Relaxed structures from a DFT study of Cr on Cd's site in CdSe (P63mc)

They can include metastable forms and reference structures, such as a clean host or a free molecule. Learned potentials proposed many of the starting structures, and made any amorphous part.

A periodic cell (Cd23CrSe24, charge +4), relaxed in r2SCAN+rVV10:
48
Lattice="8.6326 0 -7.0431 -4.3163 7.476 -7.0431 4.3163 7.476 7.0431" pbc="T T T"
Cd 2.075 8.659 -10.545
Se 4.316 4.967 -7.957
Se 2.164 8.725 -7.94
Se 6.476 8.752 -7.941
Cd 4.239 2.553 -6.981
Cd 2.174 6.236 -7.002
Cd 6.363 6.287 -7.035
Cd 4.316 9.983 -7.004
Cd 8.647 9.97 -7
Cd 6.485 13.617 -7.037
Se 8.645 2.47 -4.779
Se 4.314 2.505 -4.36
Se -2.166 6.224 -4.355
Se 2.142 6.239 -4.362
Se 6.473 6.232 -4.436
Se -0.002 9.971 -4.419
Se 4.303 9.978 -4.386
Se 8.621 9.952 -4.359
Se 6.471 13.714 -4.432
Cd 0.013 4.942 -3.628
Cd 8.606 12.449 -3.551
Cd 4.319 5.019 -3.547
Cd 8.598 5.07 -3.51
Cd -2.058 8.683 -3.501
Cd 2.161 8.727 -3.508
Cd 6.449 8.731 -3.518
Cd 0.024 12.438 -3.514
Cd 4.32 12.456 -3.508
Se 4.309 4.999 -0.912
Se 8.621 4.991 -0.901
Se 2.135 8.698 -0.873
Se 6.511 8.695 -0.878
Se 0.008 12.47 -0.884
Se 4.342 12.485 -0.871
Se 0.007 4.62 -0.757
Se 1.841 1.43 -0.744
Se 11.1 8.916 -0.723
Cd 4.329 9.959 -0.053
Cr 0.009 2.501 0.012
Cd 4.417 2.581 0.026
Cd 6.47 6.229 0.039
Cd 2.26 6.268 0.076
Cd 2.164 13.589 0.07
Se 4.302 9.938 2.622
Se 2.165 6.193 2.691
Se 6.478 6.218 2.685
Cd 2.146 8.716 3.436
Cd 6.452 8.712 3.419

A periodic cell (Cd23CrSe24, charge +4, atomic moments summing to 3.3 μB), relaxed in r2SCAN+rVV10:
48
Lattice="8.6326 0 -7.0431 -4.3163 7.476 -7.0431 4.3163 7.476 7.0431" pbc="T T T"
Se 2.148 8.747 -7.958
Se 6.479 8.703 -7.951
Se 4.296 4.99 -7.923
Cd 6.459 6.207 -7.058
Cd 4.322 2.538 -6.984
Cd -2.192 6.224 -6.979
Cd 2.158 6.266 -7.026
Cd 8.638 9.942 -7.014
Cd 4.326 9.975 -7.046
Cd 6.509 13.7 -7.047
Se 8.634 2.483 -4.67
Se 4.298 2.487 -4.351
Se -2.157 6.212 -4.351
Se 2.131 6.227 -4.378
Se 6.459 6.221 -4.422
Se 8.64 9.945 -4.367
Se 0.002 9.974 -4.416
Se 4.312 9.966 -4.392
Se 6.475 13.694 -4.415
Cd 6.463 1.225 -3.566
Cd 8.616 5.002 -3.558
Cd 0 4.927 -3.526
Cd 4.296 4.992 -3.526
Cd -2.132 8.715 -3.55
Cd 2.144 8.722 -3.52
Cd 6.461 8.707 -3.521
Cd 0.005 12.446 -3.511
Cd 8.612 12.438 -3.523
Cd 4.32 12.456 -3.515
Se 4.334 5.001 -0.881
Se 8.655 4.998 -0.909
Se 2.146 8.676 -0.872
Se 6.52 8.728 -0.87
Se 0.013 12.44 -0.872
Se 4.291 12.509 -0.868
Se 1.938 1.373 -0.776
Se 0.026 4.734 -0.787
Se 11.001 8.86 -0.776
Cd 4.321 9.974 -0.063
Cr 0.002 2.498 0.001
Cd 4.326 2.526 -0.007
Cd 6.497 6.233 0.026
Cd 2.205 6.209 0.061
Se 4.309 9.958 2.591
Se 2.165 6.238 2.696
Se 6.473 6.239 2.677
Cd 2.185 8.744 3.534
Cd 6.426 8.733 3.523

A periodic cell (Cd23CrSe24, charge +2, atomic moments summing to 1.9 μB), relaxed in r2SCAN+rVV10:
48
Lattice="8.6326 0 -7.0431 -4.3163 7.476 -7.0431 4.3163 7.476 7.0431" pbc="T T T"
Se 4.298 4.975 -7.924
Se 2.145 8.743 -7.947
Se 6.467 8.711 -7.946
Cd 4.317 2.522 -6.986
Cr 8.628 2.497 -7.038
Cd 2.149 6.245 -7.026
Cd 6.431 6.219 -7.047
Cd 8.637 9.948 -7.023
Cd 4.315 9.979 -7.019
Cd 6.502 13.687 -7.044
Se 8.638 2.481 -4.671
Se 4.301 2.49 -4.35
Se -2.15 6.214 -4.352
Se 2.138 6.231 -4.375
Se 6.469 6.228 -4.421
Se 0.005 9.969 -4.413
Se 4.317 9.973 -4.386
Se 8.64 9.952 -4.373
Se 6.478 13.709 -4.417
Cd 6.457 1.228 -3.543
Cd 0.015 4.936 -3.542
Cd 4.31 5.004 -3.533
Cd 8.617 5.009 -3.545
Cd -2.121 8.711 -3.54
Cd 2.163 8.724 -3.515
Cd 6.472 8.722 -3.52
Cd 0.018 12.449 -3.517
Cd 8.618 12.45 -3.524
Cd 4.32 12.466 -3.514
Se 4.321 4.997 -0.89
Se 8.645 4.997 -0.907
Se 2.145 8.675 -0.872
Se 6.524 8.715 -0.875
Se 0.006 12.447 -0.875
Se 4.298 12.496 -0.871
Se 1.927 1.377 -0.769
Se 0.013 4.722 -0.788
Se 11.004 8.859 -0.783
Cd 4.324 9.965 -0.064
Cd 4.325 2.536 0.005
Cd 6.48 6.232 0.023
Cd 2.196 6.213 0.056
Cd 2.13 13.679 0.053
Se 4.316 9.956 2.599
Se 2.166 6.228 2.688
Se 6.477 6.239 2.671
Cd 2.182 8.742 3.501
Cd 6.434 8.726 3.514

A periodic cell (Cd23CrSe24, atomic moments summing to 3.3 μB), relaxed in r2SCAN+rVV10:
48
Lattice="8.6326 0 -7.0431 -4.3163 7.476 -7.0431 4.3163 7.476 7.0431" pbc="T T T"
Cd 4.309 4.997 -10.565
Se 2.139 8.737 -7.951
Se 4.282 4.979 -7.914
Se 6.449 8.732 -7.922
Cd 4.371 2.482 -7.037
Cd 2.137 6.246 -7.036
Cd 6.429 6.246 -7.041
Cd 8.629 9.947 -7.044
Cd 4.292 9.989 -7.038
Se 8.715 2.544 -4.49
Se 4.319 2.477 -4.382
Se -2.144 6.226 -4.369
Se 2.133 6.225 -4.381
Se 6.467 6.234 -4.391
Se 0.022 9.964 -4.409
Se 4.322 9.979 -4.391
Se 8.631 9.978 -4.398
Se 6.49 13.743 -4.426
Cd 6.546 1.294 -3.567
Cd 2.153 1.238 -3.461
Cd -0.007 4.966 -3.45
Cd 4.309 4.983 -3.527
Cd 8.635 4.995 -3.511
Cd -2.143 8.733 -3.523
Cd 2.171 8.72 -3.508
Cd 6.479 8.725 -3.512
Cd 0.013 12.453 -3.526
Cd 4.336 12.484 -3.538
Se 4.283 4.963 -0.874
Se 8.643 5.016 -0.865
Se 2.154 8.676 -0.859
Se 6.513 8.714 -0.868
Se 10.915 8.813 -0.909
Se -0.005 12.44 -0.879
Se 4.319 12.443 -0.89
Se 2.043 1.205 -0.801
Se -0.089 4.863 -0.789
Cr 0.016 2.473 0.018
Cd 4.259 2.456 -0.017
Cd 2.096 6.17 0.011
Cd 6.448 6.216 0
Cd 10.819 6.292 -0.039
Cd 4.332 9.945 -0.014
Cd 2.163 13.65 0.027
Se 6.479 6.24 2.648
Se 4.345 9.978 2.632
Se 2.166 6.237 2.656
Cd 2.173 8.742 3.487

A periodic cell (Cd23CrSe24, charge -2), relaxed in r2SCAN+rVV10:
48
Lattice="8.6326 0 -7.0431 -4.3163 7.476 -7.0431 4.3163 7.476 7.0431" pbc="T T T"
Cd 4.32 4.991 -10.552
Cd 6.398 8.788 -10.615
Se 2.14 8.736 -7.95
Se 6.452 8.709 -7.96
Se 4.302 4.971 -7.901
Cd 6.508 6.2 -7.077
Cd 4.381 2.468 -7.02
Cd 2.141 6.238 -7.044
Cd -2.171 6.261 -7.026
Cd 8.61 9.948 -7.032
Cd 4.311 9.981 -7.032
Se 8.609 2.486 -4.708
Se 4.3 2.488 -4.363
Se -2.143 6.247 -4.365
Se 2.138 6.225 -4.385
Se 6.487 6.225 -4.415
Se -0.003 9.969 -4.411
Se 4.321 9.966 -4.381
Se 8.665 9.962 -4.374
Se 6.487 13.715 -4.412
Cd 6.524 1.281 -3.566
Cd 8.632 4.895 -3.558
Cd 2.137 1.25 -3.455
Cd -0.006 4.968 -3.454
Cd 4.325 5.001 -3.516
Cd 2.148 8.722 -3.507
Cd 6.493 8.713 -3.515
Cd 0 12.459 -3.518
Cd 4.33 12.473 -3.518
Cd 10.839 8.759 -3.427
Se 4.283 4.981 -0.862
Se 8.66 4.999 -0.9
Se 2.133 8.665 -0.861
Se 6.524 8.704 -0.866
Se 0.003 12.447 -0.866
Se 4.291 12.459 -0.872
Se 1.969 1.33 -0.794
Se -0.002 4.752 -0.797
Se 11.013 8.872 -0.769
Cr 0.034 2.499 -0.054
Cd 4.264 2.468 -0.026
Cd 6.473 6.196 0
Cd 10.81 6.307 -0.034
Cd 4.32 9.938 -0.039
Cd 2.091 6.175 0.055
Se 4.335 9.98 2.609
Se 6.48 6.243 2.658
Se 2.15 6.262 2.709

A periodic cell (Cd23CrSe24, charge -2, atomic moments summing to 3.3 μB), relaxed in r2SCAN+rVV10:
48
Lattice="8.6326 0 -7.0431 -4.3163 7.476 -7.0431 4.3163 7.476 7.0431" pbc="T T T"
Cd 4.326 5.001 -10.567
Cd 6.436 8.759 -10.557
Se 4.317 4.966 -7.917
Se 2.15 8.717 -7.915
Se 6.472 8.705 -7.908
Cd 2.157 6.218 -7.051
Cd 6.524 6.182 -7.077
Cd -2.167 6.284 -7.054
Cd 4.312 9.961 -7.033
Cd 8.625 9.978 -7.044
Se 8.629 2.475 -4.483
Se 4.32 2.49 -4.403
Se 2.17 6.233 -4.401
Se 6.499 6.22 -4.416
Se -2.148 6.253 -4.398
Se -0.007 9.976 -4.4
Se 4.323 9.97 -4.385
Se 8.647 9.976 -4.394
Se 6.479 13.717 -4.405
Cd 2.165 1.26 -3.471
Cd 6.508 1.271 -3.522
Cd 8.647 4.923 -3.535
Cd 0.002 5.001 -3.489
Cd 4.336 4.984 -3.521
Cd 2.15 8.728 -3.52
Cd 6.49 8.709 -3.527
Cd 10.8 8.728 -3.458
Cd 4.328 12.472 -3.511
Se 0.007 4.86 -0.86
Se 4.297 4.981 -0.87
Se 8.629 4.975 -0.882
Se 2.142 8.707 -0.874
Se 6.46 8.709 -0.879
Se -0.01 12.474 -0.87
Se 4.298 12.457 -0.865
Se 2.092 1.293 -0.845
Se 10.868 8.778 -0.829
Cr 0.026 2.47 0.021
Cd 4.281 2.47 -0.015
Cd 2.098 6.199 -0.004
Cd 6.466 6.213 0.005
Cd 10.77 6.28 -0.023
Cd 8.651 9.926 -0.015
Cd 4.301 9.959 0.011
Se 2.153 6.245 2.651
Se 6.483 6.245 2.654
Se 4.319 9.977 2.651
Cd 4.317 4.996 3.522

A periodic cell (Cd23CrSe24, charge -1, atomic moments summing to 3.9 μB), relaxed in r2SCAN+rVV10:
48
Lattice="8.6326 0 -7.0431 -4.3163 7.476 -7.0431 4.3163 7.476 7.0431" pbc="T T T"
Cd 4.323 5 -10.567
Cd 6.443 8.749 -10.559
Se 4.314 4.968 -7.916
Se 2.151 8.716 -7.914
Se 6.47 8.707 -7.907
Cd 6.518 6.185 -7.072
Cd -2.166 6.278 -7.058
Cd 2.155 6.219 -7.047
Cd 4.311 9.962 -7.04
Cd 8.624 9.974 -7.047
Se 8.64 2.483 -4.467
Se 4.323 2.488 -4.403
Se -2.149 6.245 -4.402
Se 2.167 6.233 -4.397
Se 6.492 6.223 -4.409
Se 0 9.97 -4.396
Se 4.323 9.976 -4.388
Se 8.644 9.977 -4.396
Se 6.479 13.722 -4.406
Cd 2.17 1.257 -3.471
Cd 6.518 1.277 -3.525
Cd 8.646 4.932 -3.527
Cd 0 4.998 -3.481
Cd 4.332 4.98 -3.523
Cd 2.159 8.727 -3.514
Cd 6.488 8.713 -3.528
Cd 10.8 8.729 -3.466
Cd 4.328 12.479 -3.522
Se 0.003 4.869 -0.856
Se 4.294 4.976 -0.871
Se 8.624 4.979 -0.872
Se 2.149 8.712 -0.869
Se 6.459 8.711 -0.879
Se -0.011 12.47 -0.871
Se 4.302 12.458 -0.873
Se 2.097 1.288 -0.846
Se 10.862 8.775 -0.838
Cr 0.023 2.467 0.027
Cd 4.282 2.462 -0.014
Cd 2.098 6.198 -0.008
Cd 6.457 6.214 0
Cd 10.773 6.283 -0.026
Cd 8.653 9.926 -0.017
Cd 4.306 9.965 0.014
Se 2.153 6.244 2.648
Se 6.475 6.243 2.65
Se 4.324 9.977 2.653
Cd 4.312 4.989 3.521

A periodic cell (Cd23CrSe24, charge +1, atomic moments summing to 2.6 μB), relaxed in r2SCAN+rVV10:
48
Lattice="8.6326 0 -7.0431 -4.3163 7.476 -7.0431 4.3163 7.476 7.0431" pbc="T T T"
Se 2.141 8.737 -7.955
Se 6.444 8.755 -7.978
Se 4.288 4.98 -7.92
Cd 6.401 6.284 -7.052
Cd 4.352 2.51 -7.002
Cd 2.142 6.244 -7.027
Cd 8.627 9.934 -7.027
Cd 4.298 9.992 -7.031
Se 8.626 2.523 -4.619
Se 4.301 2.491 -4.356
Se -2.142 6.213 -4.351
Se 2.125 6.23 -4.373
Se 6.455 6.252 -4.412
Se 8.658 9.949 -4.373
Se 0.006 9.963 -4.429
Se 4.319 9.973 -4.393
Se 6.487 13.713 -4.429
Cd 6.481 1.243 -3.559
Cd 8.611 5.005 -3.562
Cd -2.16 8.733 -3.584
Cd 0.006 4.953 -3.458
Cd 4.306 5.007 -3.528
Cd 2.161 8.724 -3.515
Cd 6.479 8.734 -3.508
Cd 0.019 12.441 -3.523
Cd 4.331 12.47 -3.527
Cd 8.623 12.451 -3.525
Se 4.291 4.976 -0.878
Se 8.647 5.006 -0.914
Se 2.152 8.679 -0.866
Se 6.534 8.712 -0.863
Se 0.004 12.423 -0.877
Se 4.323 12.452 -0.882
Se 2.002 1.211 -0.791
Se 10.987 8.841 -0.774
Se -0.074 4.864 -0.741
Cr 0.06 2.522 -0.019
Cd 4.278 2.48 -0.028
Cd 6.468 6.213 0
Cd 10.824 6.236 -0.029
Cd 4.337 9.945 -0.037
Cd 2.16 13.62 0.047
Cd 2.153 6.208 0.054
Se 6.481 6.227 2.649
Se 4.343 9.977 2.625
Se 2.17 6.25 2.698
Cd 6.458 8.7 3.545
Cd 2.209 8.755 3.548

A periodic cell (Cd47CrSe48, charge +2, atomic moments summing to 1.9 μB), relaxed in r2SCAN+rVV10:
96
Lattice="0 0 14.0861 12.9489 7.476 0 0 14.9521 0" pbc="T T T"
Cr 0.004 2.489 0.015
Cd 4.318 2.538 0.025
Cd 2.194 6.209 0.04
Cd 6.486 6.239 0.023
Cd 4.312 9.967 0.009
Cd 8.632 10.013 0.041
Cd 2.117 13.674 0.044
Cd 6.459 13.71 0.026
Cd 10.738 13.688 0.025
Cd 8.627 17.444 0.002
Cd 12.942 17.43 0.024
Cd 10.828 21.16 0.024
Se 0.003 2.495 2.388
Se 10.776 13.7 2.65
Se 8.631 17.443 2.644
Se 10.801 21.176 2.649
Se 4.315 2.504 2.65
Se 2.165 6.222 2.662
Se 6.474 6.23 2.662
Se 4.314 9.968 2.651
Se 8.632 9.982 2.663
Se 2.146 13.7 2.665
Se 6.469 13.708 2.663
Se 12.947 17.441 2.662
Cd 2.158 8.733 3.549
Cd 6.462 8.717 3.549
Cd 10.76 8.701 3.498
Cd 12.94 12.499 3.499
Cd 2.194 16.181 3.501
Cd 6.482 16.197 3.545
Cd 10.786 16.206 3.545
Cd 8.626 19.93 3.543
Cd 4.33 4.989 3.563
Cd 4.323 12.451 3.552
Cd 8.616 12.474 3.565
Cd 12.943 19.918 3.564
Se 2.145 1.252 6.13
Se 10.802 8.728 6.128
Se 12.947 12.443 6.128
Se 4.313 4.98 6.202
Se 2.158 8.709 6.189
Se 6.478 8.728 6.19
Se 4.304 12.46 6.191
Se 8.633 12.46 6.203
Se 6.461 16.205 6.185
Se 10.787 16.183 6.184
Se 8.642 19.939 6.184
Se 12.945 19.937 6.202
Cd -0.001 2.49 7.006
Cd 6.481 6.232 7.05
Cd 12.946 17.434 7.049
Cd 4.303 2.487 7.06
Cd 2.148 6.219 7.052
Cd 10.79 6.241 7.057
Cd 4.313 9.966 7.064
Cd 8.643 9.964 7.051
Cd 2.153 13.717 7.054
Cd 6.465 13.71 7.05
Cd 10.8 13.696 7.059
Cd 8.631 17.442 7.05
Se -0.001 2.489 9.656
Se 2.136 6.218 9.716
Se 6.477 6.231 9.695
Se 10.788 6.253 9.72
Se 0 9.961 9.694
Se 4.314 9.966 9.715
Se 8.648 9.953 9.715
Se 2.159 13.726 9.716
Se 6.469 13.706 9.695
Se 10.815 13.69 9.721
Se 4.291 17.428 9.722
Se 8.63 17.441 9.701
Cd 4.32 4.986 10.535
Cd 8.624 12.462 10.531
Cd 12.947 19.925 10.534
Cd 2.126 1.254 10.558
Cd 0.004 4.948 10.559
Cd 8.627 4.979 10.562
Cd 2.154 8.721 10.572
Cd 6.47 8.717 10.572
Cd 10.811 8.739 10.551
Cd 4.317 12.458 10.57
Cd 6.474 16.195 10.563
Cd 10.789 16.198 10.558
Se 4.321 4.992 13.189
Se 8.66 5.013 13.216
Se 2.141 8.683 13.225
Se 6.514 8.737 13.224
Se -0.001 12.448 13.186
Se 4.283 12.489 13.223
Se 8.617 12.462 13.185
Se 6.433 16.202 13.217
Se 10.796 16.159 13.213
Se 1.942 1.357 13.313
Se 11.008 8.853 13.303
Se 12.937 12.21 13.316

A periodic cell (Cd47CrSe48, atomic moments summing to 3.3 μB), relaxed in r2SCAN+rVV10:
96
Lattice="0 0 14.0861 12.9489 7.476 0 0 14.9521 0" pbc="T T T"
Cr 0.001 2.48 0.009
Cd 2.088 6.171 0.013
Cd 4.322 9.93 0.005
Cd 2.159 13.653 0.024
Cd 6.459 13.707 0.01
Cd 10.748 13.725 0.013
Cd 12.944 17.43 0.009
Cd 8.615 17.47 -0.001
Se 0.092 2.548 2.546
Se 6.476 6.233 2.646
Se 10.808 6.266 2.619
Se 8.662 9.973 2.639
Se 4.331 17.449 2.644
Se 8.639 17.463 2.648
Se 2.165 6.242 2.658
Se 0.003 9.975 2.656
Se 4.327 9.967 2.653
Se 2.166 13.705 2.666
Se 6.475 13.712 2.656
Se 10.79 13.719 2.66
Cd 2.175 1.255 3.527
Cd 0.004 4.999 3.534
Cd 4.32 4.986 3.531
Cd 8.653 5.011 3.51
Cd 2.162 8.729 3.535
Cd 6.494 8.725 3.521
Cd 10.873 8.772 3.469
Cd 4.322 12.457 3.538
Cd 8.635 12.467 3.529
Cd 6.482 16.208 3.529
Cd 10.789 16.209 3.533
Cd 12.943 19.946 3.523
Se 10.814 8.738 6.126
Se 4.314 4.984 6.183
Se 8.64 4.995 6.16
Se 2.16 8.718 6.184
Se 6.48 8.724 6.169
Se 0.002 12.463 6.171
Se 4.318 12.458 6.184
Se 8.636 12.469 6.176
Se 12.947 12.469 6.175
Se 2.165 16.198 6.17
Se 6.472 16.208 6.177
Se 10.79 16.202 6.18
Cd 0.013 2.5 7.039
Cd 6.479 6.231 7.049
Cd 10.796 6.249 7.03
Cd 8.649 9.968 7.026
Cd 8.634 17.456 7.047
Cd 4.313 2.493 7.069
Cd 2.156 6.227 7.073
Cd 0.002 9.972 7.051
Cd 4.321 9.965 7.057
Cd 2.16 13.71 7.055
Cd 6.475 13.713 7.051
Cd 10.794 13.712 7.065
Se 0.018 2.498 9.678
Se 4.293 2.479 9.723
Se 2.132 6.215 9.726
Se 6.465 6.226 9.697
Se 10.792 6.236 9.679
Se 0.001 9.967 9.697
Se 4.314 9.957 9.705
Se 8.629 9.97 9.675
Se 2.161 13.712 9.701
Se 6.47 13.709 9.697
Se 10.799 13.703 9.712
Se 8.628 17.451 9.694
Cd 10.8 8.737 10.52
Cd 2.136 1.236 10.628
Cd 4.307 4.98 10.582
Cd 8.634 4.994 10.567
Cd 2.153 8.714 10.584
Cd 6.48 8.719 10.575
Cd 12.932 12.436 10.636
Cd 0 12.462 10.56
Cd 4.313 12.454 10.57
Cd 8.63 12.461 10.563
Cd 6.471 16.201 10.574
Cd 10.786 16.201 10.566
Se 4.283 4.965 13.227
Se 8.65 5.021 13.214
Se 2.146 8.678 13.231
Se 6.516 8.719 13.222
Se 10.917 8.799 13.16
Se 4.315 12.43 13.217
Se 8.611 12.461 13.209
Se 6.445 16.206 13.223
Se 10.772 16.206 13.214
Se 12.944 19.917 13.206
Se 2.031 1.208 13.285
Se 12.857 12.355 13.29
Cd 4.244 2.457 14.08
Cd 6.456 6.218 14.084
Cd 10.822 6.294 14.051
Cd 8.699 9.963 14.078

A periodic cell (Cd47CrSe48, charge +1, atomic moments summing to 2.6 μB), relaxed in r2SCAN+rVV10:
96
Lattice="0 0 14.0861 12.9489 7.476 0 0 14.9521 0" pbc="T T T"
Cd 4.276 2.487 -0.001
Cd 2.148 6.203 0.036
Cd 6.464 6.224 0.016
Cd 4.338 9.932 0.012
Cd 8.682 9.997 0.03
Cd 2.157 13.606 0.039
Cd 6.456 13.711 0.019
Cd 10.704 13.758 0.026
Cd 12.945 17.422 0.021
Cd 8.608 17.478 0.002
Cd 10.839 21.203 -0.001
Se 12.947 9.992 2.41
Se 4.311 2.5 2.639
Se 8.622 17.456 2.648
Se 10.797 21.184 2.638
Se 2.163 6.231 2.668
Se 6.467 6.23 2.659
Se 4.318 9.962 2.656
Se 8.632 9.98 2.663
Se 2.151 13.689 2.669
Se 6.467 13.71 2.661
Se 10.762 13.724 2.661
Se 12.946 17.442 2.663
Cd 2.151 1.248 3.464
Cd 8.63 4.993 3.533
Cd 2.158 8.731 3.548
Cd 6.472 8.717 3.545
Cd 10.793 8.723 3.479
Cd 4.322 12.45 3.547
Cd 12.928 12.479 3.476
Cd 6.469 16.203 3.534
Cd 10.777 16.218 3.545
Cd 12.937 19.927 3.55
Cd 4.32 4.982 3.553
Cd 8.617 12.471 3.558
Se 2.142 1.254 6.112
Se 10.811 8.733 6.124
Se 12.945 12.448 6.122
Se 4.31 4.98 6.197
Se 8.643 4.996 6.178
Se 2.162 8.71 6.19
Se 6.487 8.726 6.188
Se 4.312 12.456 6.188
Se 8.635 12.458 6.2
Se 6.462 16.206 6.178
Se 10.786 16.192 6.188
Se 12.941 19.938 6.192
Cd 0.006 2.498 7.032
Cd 0.001 9.963 7.048
Cd 2.155 13.722 7.032
Cd 6.471 13.711 7.048
Cd 8.627 17.451 7.045
Cd 4.293 2.482 7.056
Cd 2.14 6.215 7.059
Cd 6.476 6.23 7.051
Cd 10.792 6.254 7.059
Cd 4.32 9.962 7.063
Cd 8.655 9.96 7.057
Cd 10.805 13.697 7.057
Se 0.024 2.502 9.681
Se 2.13 6.213 9.719
Se 6.467 6.225 9.699
Se 10.793 6.264 9.717
Se 8.664 9.949 9.717
Se 0.004 9.96 9.694
Se 4.324 9.953 9.712
Se 2.164 13.708 9.689
Se 6.475 13.704 9.694
Se 10.812 13.693 9.713
Se 4.291 17.425 9.714
Se 8.627 17.451 9.695
Cd 0.001 12.453 10.54
Cd 8.632 12.459 10.548
Cd 4.311 4.979 10.557
Cd 8.633 4.99 10.566
Cd 2.159 8.715 10.578
Cd 6.487 8.715 10.581
Cd 10.839 8.75 10.6
Cd 12.944 12.438 10.628
Cd 4.321 12.451 10.564
Cd 2.142 16.177 10.595
Cd 6.474 16.196 10.564
Cd 10.786 16.2 10.554
Se 4.297 4.975 13.21
Se 8.657 5.034 13.218
Se 2.155 8.686 13.23
Se 6.537 8.722 13.232
Se 4.322 12.43 13.214
Se 8.607 12.465 13.199
Se 6.442 16.209 13.217
Se 10.768 16.22 13.206
Se 12.947 19.906 13.192
Se 2.014 1.212 13.306
Se 11.007 8.848 13.315
Se 12.86 12.348 13.34
Cr 0.084 2.534 14.057

A periodic cell (Cd23CrSe24, charge +2, net moment 2 μB), relaxed in HSE06:
48
Lattice="8.6326 0 -7.0431 -4.3163 7.476 -7.0431 4.3163 7.476 7.0431" pbc="T T T"
Se 6.464 8.708 -7.95
Se 4.292 4.979 -7.925
Se 2.145 8.741 -7.949
Cd 4.296 2.535 -6.981
Cr 8.618 2.489 -7.035
Cd 2.144 6.244 -7.027
Cd 6.417 6.223 -7.046
Cd 8.633 9.943 -7.024
Cd 4.315 9.976 -7.019
Cd 6.503 13.665 -7.04
Se 8.64 2.486 -4.654
Se 2.14 6.234 -4.376
Se 6.468 6.233 -4.423
Se 0.011 9.974 -4.413
Se 4.321 9.975 -4.386
Se 8.644 9.953 -4.374
Se 6.481 13.707 -4.416
Se 4.301 2.494 -4.346
Se -2.15 6.214 -4.347
Cd 0.02 4.936 -3.557
Cd 6.445 1.217 -3.54
Cd 4.312 5.009 -3.533
Cd 8.616 5.03 -3.544
Cd -2.101 8.707 -3.54
Cd 2.168 8.725 -3.514
Cd 6.475 8.724 -3.519
Cd 8.617 12.446 -3.525
Cd 0.027 12.451 -3.516
Cd 4.322 12.465 -3.513
Se 4.322 4.997 -0.888
Se 8.644 4.993 -0.909
Se 2.139 8.674 -0.869
Se 6.524 8.714 -0.874
Se 0.005 12.44 -0.874
Se 4.29 12.498 -0.868
Se 1.934 1.371 -0.771
Se 0.01 4.728 -0.788
Se 10.984 8.848 -0.787
Cd 4.323 9.963 -0.072
Cd 4.337 2.543 0.008
Cd 6.482 6.232 0.023
Cd 2.21 6.218 0.061
Cd 2.124 13.662 0.061
Se 4.318 9.962 2.592
Se 2.171 6.232 2.693
Se 6.483 6.243 2.672
Cd 2.187 8.748 3.485
Cd 6.433 8.728 3.499

A periodic cell (Cd23CrSe24, charge +1, net moment 3 μB), relaxed in HSE06:
48
Lattice="8.6326 0 -7.0431 -4.3163 7.476 -7.0431 4.3163 7.476 7.0431" pbc="T T T"
Se 2.143 8.735 -7.957
Se 6.442 8.75 -7.977
Se 4.28 4.982 -7.918
Cd 6.511 13.706 -7.067
Cd 4.35 2.517 -6.997
Cd 2.134 6.242 -7.026
Cd 6.385 6.286 -7.045
Cd 8.624 9.931 -7.027
Cd 4.297 9.995 -7.033
Se 8.631 2.53 -4.64
Se 4.303 2.494 -4.353
Se 2.127 6.231 -4.371
Se 6.45 6.253 -4.407
Se 0.007 9.966 -4.426
Se 4.32 9.972 -4.393
Se 8.66 9.95 -4.372
Se 6.487 13.712 -4.424
Se -2.142 6.21 -4.349
Cd 6.48 1.244 -3.564
Cd 8.612 5.015 -3.566
Cd -2.156 8.732 -3.587
Cd 0.009 4.955 -3.458
Cd 4.303 5.007 -3.523
Cd 2.162 8.725 -3.513
Cd 6.482 8.736 -3.505
Cd 0.02 12.443 -3.523
Cd 4.329 12.469 -3.528
Cd 8.623 12.45 -3.523
Se 4.288 4.973 -0.873
Se 8.646 5.011 -0.916
Se 2.151 8.681 -0.864
Se 6.534 8.714 -0.859
Se 0.004 12.42 -0.877
Se 4.32 12.443 -0.882
Se 2.015 1.197 -0.796
Se 10.986 8.837 -0.781
Se -0.081 4.88 -0.74
Cr 0.068 2.524 -0.051
Cd 4.282 2.479 -0.025
Cd 6.465 6.213 -0.001
Cd 4.337 9.94 -0.027
Cd 2.156 6.211 0.057
Cd 2.159 13.604 0.052
Se 6.481 6.228 2.648
Se 4.345 9.979 2.636
Se 2.173 6.251 2.699
Cd 6.459 8.701 3.538
Cd 2.212 8.756 3.54

A periodic cell (Cd23CrSe24, net moment 4 μB), relaxed in HSE06:
48
Lattice="8.6326 0 -7.0431 -4.3163 7.476 -7.0431 4.3163 7.476 7.0431" pbc="T T T"
Cd 4.312 4.997 -10.564
Se 4.278 4.98 -7.914
Se 2.143 8.734 -7.945
Se 6.451 8.724 -7.917
Cd 4.364 2.483 -7.04
Cr 8.63 2.483 -7.036
Cd 2.132 6.242 -7.032
Cd 6.419 6.243 -7.033
Cd 8.626 9.947 -7.045
Cd 4.295 9.987 -7.038
Se 8.72 2.548 -4.474
Se 4.324 2.48 -4.384
Se -2.141 6.224 -4.368
Se 2.135 6.227 -4.377
Se 6.466 6.236 -4.384
Se 0.025 9.966 -4.406
Se 4.324 9.98 -4.39
Se 8.634 9.98 -4.4
Se 6.494 13.745 -4.424
Cd 6.548 1.296 -3.563
Cd 2.159 1.239 -3.466
Cd -0.005 4.963 -3.454
Cd 4.308 4.982 -3.525
Cd 8.638 5.005 -3.508
Cd -2.133 8.729 -3.52
Cd 2.174 8.721 -3.507
Cd 6.482 8.728 -3.515
Cd 0.014 12.455 -3.527
Cd 4.339 12.486 -3.54
Se 4.281 4.96 -0.873
Se 8.637 5.014 -0.863
Se 2.151 8.679 -0.859
Se 6.508 8.713 -0.871
Se 10.89 8.793 -0.921
Se -0.005 12.438 -0.88
Se 4.318 12.438 -0.89
Se 2.053 1.201 -0.806
Se -0.091 4.895 -0.797
Cd 4.263 2.453 -0.015
Cd 2.098 6.172 0.01
Cd 6.443 6.216 -0.002
Cd 10.816 6.284 -0.037
Cd 4.331 9.941 -0.013
Cd 2.163 13.643 0.027
Se 6.48 6.24 2.647
Se 4.35 9.977 2.633
Se 2.169 6.239 2.654
Cd 2.178 8.743 3.476
